Relaxed structures: CoTiO3

Films of CoTiO3 with (0001) faces were cut to different thicknesses. Each has the bulk's composition, and bare surfaces. The in-plane lattice was held at the bulk's, and all atoms relaxed.

The (0001) surface of CoTiO3 (R-3), 4.7 Å film, spin-polarized, relaxed in PBE:
10
Lattice="5.0632 0 0 -2.5316 4.3849 0 0 0 17.1313" pbc="T T F"
Co 0 2.923 7.328
O 3.445 0.137 7.448
O 0.928 1.333 7.448
O 3.222 2.915 7.448
Ti 0 0 8.496
Ti 2.532 1.462 8.635
O 1.604 0.129 9.683
O 4.15 1.324 9.683
O 1.841 2.932 9.683
Co 0 2.923 9.804

The (0001) surface of CoTiO3 (R-3), 9.3 Å film, spin-polarized, relaxed in PBE (doubtful):
20
Lattice="5.0632 0 0 -2.5316 4.3849 0 0 0 21.7965" pbc="T T F"
Co 0 2.923 7.102
O 3.401 0.143 7.459
O 0.955 1.368 7.459
O 3.239 2.874 7.459
Ti 0 0 8.302
Ti 2.532 1.462 8.789
O 1.58 0.068 9.684
O 4.214 1.334 9.684
O 1.801 2.983 9.684
Co 0 2.923 10.643
Co 0 0 11.154
O 0.849 1.59 12.113
O -1.58 2.855 12.113
O 0.73 4.325 12.113
Ti 2.532 1.462 13.008
Ti 0 2.923 13.495
O 1.824 0.049 14.337
O 4.109 1.555 14.337
O 1.662 2.78 14.337
Co 0 0 14.694

The (0001) surface of CoTiO3 (R-3), 14.0 Å film, spin-polarized, relaxed in PBE:
30
Lattice="5.0632 0 0 -2.5316 4.3849 0 0 0 26.4616" pbc="T T F"
Co 0 2.923 7.102
O 3.402 0.142 7.46
O 0.954 1.368 7.46
O 3.24 2.875 7.46
Ti 0 0 8.306
Ti 2.532 1.462 8.785
O 1.578 0.072 9.687
O 4.212 1.33 9.687
O 1.805 2.982 9.687
Co 0 2.923 10.64
Co 0 0 11.163
O 0.833 1.604 12.116
O -1.559 2.861 12.116
O 0.726 4.304 12.116
Ti 2.532 1.462 12.916
Ti 0 2.923 13.546
O 1.806 0.081 14.346
O 4.091 1.523 14.346
O 1.699 2.781 14.346
Co 0 0 15.298
Co 2.532 1.462 15.822
O 0.726 1.403 16.775
O -1.68 3.055 16.775
O 0.954 4.313 16.775
Ti 0 2.923 17.676
Ti 0 0 18.156
O -0.708 1.51 19.001
O 1.578 3.017 19.001
O -0.87 4.243 19.001
Co 2.532 1.462 19.36
